Relaxed structures: ZnS

Biaxial strain was applied to ZnS in the (111) plane. Positive strain is tensile. The atoms and the rest of the lattice relaxed, so that the only stress is the imposed one.

ZnS (F-43m), -1% biaxial strain in the (111) plane, relaxed in r2SCAN (VASP):
{"group": "R3m", "cell": {"a": 3.771, "c": 9.389}, "sites": [["S", "3a", 0, 0, 0.751], ["Zn", "3a", 0, 0, 0.999]]}

ZnS (F-43m), -2% biaxial strain in the (111) plane, relaxed in r2SCAN (VASP):
{"group": "R3m", "cell": {"a": 3.733, "c": 9.446}, "sites": [["S", "3a", 0, 0, 0.752], ["Zn", "3a", 0, 0, 0.998]]}

ZnS (F-43m), -2% biaxial strain in the (111) plane, relaxed in PBEsol (VASP):
{"group": "R3m", "cell": {"a": 3.713, "c": 9.406}, "sites": [["S", "3a", 0, 0, 0.2479], ["Zn", "3a", 0, 0, 0.0021]]}

ZnS (F-43m), -3% biaxial strain in the (111) plane, relaxed in r2SCAN (VASP):
{"group": "R3m", "cell": {"a": 3.695, "c": 9.511}, "sites": [["S", "3a", 0, 0, 0.2469], ["Zn", "3a", 0, 0, 0.0031]]}

ZnS (F-43m), -3% biaxial strain in the (111) plane, relaxed in PBEsol (VASP):
{"group": "R3m", "cell": {"a": 3.676, "c": 9.473}, "sites": [["S", "3a", 0, 0, 0.2467], ["Zn", "3a", 0, 0, 0.0033]]}

ZnS (F-43m), -3% biaxial strain in the (111) plane, other dimensions held, relaxed in r2SCAN (VASP):
{"group": "R3m", "cell": {"a": 3.695, "c": 9.33}, "sites": [["S", "3a", 0, 0, 0.2479], ["Zn", "3a", 0, 0, 0.0021]]}

ZnS (F-43m), -3% biaxial strain in the (111) plane, other dimensions held, relaxed in PBEsol (VASP):
{"group": "R3m", "cell": {"a": 3.676, "c": 9.282}, "sites": [["S", "3a", 0, 0, 0.2479], ["Zn", "3a", 0, 0, 0.0021]]}
